Relaxed structures: Fe3Co2

Biaxial strain was applied to Fe3Co2 in the (010) plane. Positive strain is tensile. The atoms and the rest of the lattice relaxed, so that the only stress is the imposed one.

Fe3Co2 (C2/m), spin-polarized, relaxed in PBE (VASP):
{"group": "C2/m", "cell": {"a": 8.987, "b": 2.83, "c": 6.348, "beta": 134.69}, "sites": [["Co", "4i", 0.0986, 0.5, 0.3983], ["Fe", "2a", 0, 0, 0], ["Fe", "4i", 0.1981, 0, 0.7968]]}

Fe3Co2 (C2/m), -1% biaxial strain in the (010) plane, spin-polarized, relaxed in PBE (VASP):
{"group": "C2/m", "cell": {"a": 8.895, "b": 2.865, "c": 6.282, "beta": 134.68}, "sites": [["Co", "4i", 0.0986, 0.5, 0.3984], ["Fe", "2a", 0, 0, 0], ["Fe", "4i", 0.1984, 0, 0.7971]]}

Fe3Co2 (C2/m), +1% biaxial strain in the (010) plane, spin-polarized, relaxed in PBE (VASP):
{"group": "C2/m", "cell": {"a": 9.074, "b": 2.802, "c": 6.409, "beta": 134.68}, "sites": [["Co", "4i", 0.0986, 0.5, 0.3982], ["Fe", "2a", 0, 0, 0], ["Fe", "4i", 0.1978, 0, 0.7965]]}

Fe3Co2 (C2/m), +2% biaxial strain in the (010) plane, spin-polarized, relaxed in PBE (VASP):
{"group": "C2/m", "cell": {"a": 9.164, "b": 2.775, "c": 6.473, "beta": 134.68}, "sites": [["Co", "4i", 0.0987, 0.5, 0.3981], ["Fe", "2a", 0, 0, 0], ["Fe", "4i", 0.1975, 0, 0.7962]]}

Fe3Co2 (C2/m), +2% biaxial strain in the (010) plane, other dimensions held, spin-polarized, relaxed in PBE (VASP):
{"group": "C2/m", "cell": {"a": 9.164, "b": 2.831, "c": 6.473, "beta": 134.68}, "sites": [["Co", "4i", 0.0986, 0.5, 0.3981], ["Fe", "2a", 0, 0, 0], ["Fe", "4i", 0.1975, 0, 0.7961]]}
